Relaxed structures: Ag2Li4BiSb

A uniaxial stress strained Ag2Li4BiSb along [100]. Positive strain is tensile. The atoms and the rest of the lattice relaxed, so that the only stress is the imposed one.

Ag2Li4BiSb (P4/nmm), relaxed in PBEsol (VASP):
{"group": "P4/nmm", "origin": 2, "cell": {"a": 4.333, "c": 15.11}, "sites": [["Ag", "2c", 0.25, 0.25, 0.3789], ["Ag", "2c", 0.25, 0.25, 0.8717], ["Bi", "2c", 0.25, 0.25, 0.1281], ["Li", "2a", 0.25, 0.75, 0], ["Li", "2b", 0.25, 0.75, 0.5], ["Li", "4f", 0.25, 0.75, 0.2572], ["Sb", "2c", 0.25, 0.25, 0.6217]]}

Ag2Li4BiSb (P4/nmm), -1% uniaxial strain along [100], relaxed in PBEsol (VASP):
{"group": "Pmmn", "origin": 2, "cell": {"a": 4.29, "b": 4.336, "c": 15.197}, "sites": [["Ag", "2a", 0.25, 0.25, 0.3787], ["Ag", "2a", 0.25, 0.25, 0.8718], ["Bi", "2a", 0.25, 0.25, 0.1281], ["Li", "2b", 0.25, 0.75, 0.0002], ["Li", "2b", 0.25, 0.75, 0.2569], ["Li", "2b", 0.25, 0.75, 0.5001], ["Li", "2b", 0.25, 0.75, 0.7427], ["Sb", "2a", 0.25, 0.25, 0.6218]]}

Ag2Li4BiSb (P4/nmm), -0.5% uniaxial strain along [100], relaxed in PBEsol (VASP):
{"group": "Pmmn", "origin": 2, "cell": {"a": 4.311, "b": 4.334, "c": 15.155}, "sites": [["Ag", "2a", 0.25, 0.25, 0.3788], ["Ag", "2a", 0.25, 0.25, 0.8718], ["Bi", "2a", 0.25, 0.25, 0.1281], ["Li", "2b", 0.25, 0.75, 0.0001], ["Li", "2b", 0.25, 0.75, 0.2571], ["Li", "2b", 0.25, 0.75, 0.5001], ["Li", "2b", 0.25, 0.75, 0.7428], ["Sb", "2a", 0.25, 0.25, 0.6217]]}

Ag2Li4BiSb (P4/nmm), +0.5% uniaxial strain along [100], relaxed in PBEsol (VASP):
{"group": "Pmmn", "origin": 2, "cell": {"a": 4.332, "b": 4.355, "c": 15.06}, "sites": [["Ag", "2a", 0.25, 0.25, 0.1209], ["Ag", "2a", 0.25, 0.25, 0.6284], ["Bi", "2a", 0.25, 0.25, 0.3718], ["Li", "2b", 0.25, 0.75, 0.2428], ["Li", "2b", 0.25, 0.75, 0.4999], ["Li", "2b", 0.25, 0.75, 0.7574], ["Li", "2b", 0.25, 0.75, 0.9999], ["Sb", "2a", 0.25, 0.25, 0.8784]]}

Ag2Li4BiSb (P4/nmm), +1% uniaxial strain along [100], relaxed in PBEsol (VASP):
{"group": "Pmmn", "origin": 2, "cell": {"a": 4.332, "b": 4.376, "c": 15.008}, "sites": [["Ag", "2a", 0.25, 0.25, 0.1207], ["Ag", "2a", 0.25, 0.25, 0.6286], ["Bi", "2a", 0.25, 0.25, 0.3717], ["Li", "2b", 0.25, 0.75, 0.2427], ["Li", "2b", 0.25, 0.75, 0.4998], ["Li", "2b", 0.25, 0.75, 0.7577], ["Li", "2b", 0.25, 0.75, 0.9998], ["Sb", "2a", 0.25, 0.25, 0.8786]]}

Ag2Li4BiSb (P4/nmm), +1% uniaxial strain along [100], other dimensions held, relaxed in PBEsol (VASP):
{"group": "Pmmn", "origin": 2, "cell": {"a": 4.333, "b": 4.376, "c": 15.11}, "sites": [["Ag", "2a", 0.25, 0.25, 0.1208], ["Ag", "2a", 0.25, 0.25, 0.6285], ["Bi", "2a", 0.25, 0.25, 0.3717], ["Li", "2b", 0.25, 0.75, 0.2427], ["Li", "2b", 0.25, 0.75, 0.4998], ["Li", "2b", 0.25, 0.75, 0.7576], ["Li", "2b", 0.25, 0.75, 0.9999], ["Sb", "2a", 0.25, 0.25, 0.8785]]}
